Relaxed structures: Ru2CoNiAl4

One point defect at a time was put into Ru2CoNiAl4: Al vacancy (8-fold site); Co-on-Al antisite (8-fold site). The perfect cell has 32 atoms. Its lattice was held, and the atoms relaxed.

A neutral Al vacancy (8-fold site) in Ru2CoNiAl4 (R-3m), 32-atom cell, relaxed in PBEsol (VASP):
{"group": "R3m", "cell": {"a": 8.236, "c": 20.157}, "sites": [["Al", "3a", 0, 0, 0.1234], ["Al", "3a", 0, 0, 0.3733], ["Al", "3a", 0, 0, 0.6258], ["Al", "9b", 0.0012, 0.5006, 0.3734], ["Al", "9b", 0.002, 0.501, 0.6258], ["Al", "9b", 0.1677, 0.3355, 0.2103], ["Al", "9b", 0.168, 0.336, 0.4575], ["Co", "3a", 0, 0, 0.0006], ["Co", "9b", 0.0002, 0.5001, 0], ["Ni", "3a", 0, 0, 0.4995], ["Ni", "9b", 0.1669, 0.3338, 0.8333], ["Ru", "3a", 0, 0, 0.249], ["Ru", "3a", 0, 0, 0.7538], ["Ru", "9b", 0.1675, 0.3349, 0.0845], ["Ru", "9b", 0.1718, 0.3437, 0.5812]]}

A neutral Co-on-Al antisite (8-fold site) in Ru2CoNiAl4 (R-3m), 32-atom cell, spin-polarized, relaxed in PBEsol (VASP):
{"group": "R3m", "cell": {"a": 8.236, "c": 20.157}, "sites": [["Al", "3a", 0, 0, 0.1235], ["Al", "3a", 0, 0, 0.3734], ["Al", "3a", 0, 0, 0.6261], ["Al", "9b", 0.0003, 0.5002, 0.3738], ["Al", "9b", 0.0009, 0.5005, 0.6259], ["Al", "9b", 0.1671, 0.3343, 0.21], ["Al", "9b", 0.1677, 0.3353, 0.4575], ["Co", "3a", 0, 0, 0.8755], ["Co", "3a", 0, 0, 0.9997], ["Co", "9b", 0.1675, 0.3351, 0.3331], ["Ni", "3a", 0, 0, 0.5003], ["Ni", "9b", 0.1672, 0.3344, 0.8334], ["Ru", "3a", 0, 0, 0.2489], ["Ru", "3a", 0, 0, 0.7523], ["Ru", "9b", 0.1671, 0.3342, 0.0844], ["Ru", "9b", 0.1691, 0.3381, 0.582]]}
